Ba4Au3 (R-3m)

The starting structure is a calculated one from the Alexandria database (agm003289848).

How was it computed?
Structure relaxed by r2SCAN in our DFT code. Also run on that structure: the hybrid HSE06 (our DFT code). Relaxed separately: PBEsol (our DFT code) and the machine-learned potential PET-OMat-S.

Computing times, on virtual CPUs of a shared AMD EPYC server
Method | k-points | One run
r2SCAN (our DFT code) | 8×8×8 | 98 s on 1 CPU
r2SCAN (VASP) | 8×8×8 | not given
PBEsol (our DFT code) | 8×8×8 | 65 s on 1 CPU
SCAN+rVV10 (VASP) | 8×8×8 | not given
r2SCAN+rVV10 (our DFT code) | 8×8×8 | 63 s on 1 CPU
HSE06 (our DFT code) | 8×8×8 | 37 s on 16 CPUs
PET-OMat-S | n/a | under 1 s on 1 CPU
One run is the wall time to compute the 7-atom cell from scratch, at fixed geometry with those k-points, plus any analysis of its bands, orbitals and charges, which differs between methods.

HSE06 tends to make a metal's bands too wide and its moments too large, so a GGA is often nearer to measurement. The density of states is a broadened average over interpolated bands, and can be 20% or more from the value at the Fermi level itself.

What does the calculation predict?
Property | Method and value
Formation energy (eV/atom) | r2SCAN gives −0.677, PBEsol gives −0.577, PET-OMat-S gives −0.605
Volume per atom (Å³) | r2SCAN gives 36.33, PBEsol gives 34.32, PET-OMat-S gives 37.74
Bulk modulus (GPa) | PBEsol gives 29, PET-OMat-S gives 23
Density of states at E_F (states/eV per atom) | r2SCAN gives 0.77, HSE06 gives 0.67, PBEsol gives 0.82
Shear modulus (GPa) | PBEsol gives 12, PET-OMat-S gives 8
Debye temperature from elasticity (K) | PBEsol gives 126, PET-OMat-S gives 107
Highest phonon at Γ (cm⁻¹) | PBEsol gives 87, PET-OMat-S gives 84

It has no band gap in r2SCAN. It has none in HSE06 either.

What is known of its stability?
At 0 K, PBEsol finds no imaginary vibration at the zone centre.

Where are the atoms?
The crystal is trigonal (R-3m). Its primitive cell in POSCAR format:
Ba4Au3
1.0
5.6206 0 0
-2.8103 -4.8676 0
0 3.2451 -9.2944
Ba Au
4 3
Direct
0.8777 0.7554 0.6332
0.1223 0.2446 0.3668
0.6276 0.2551 0.8827
0.3724 0.7449 0.1173
0 0 0
0.7544 0.5088 0.2633
0.2456 0.4912 0.7367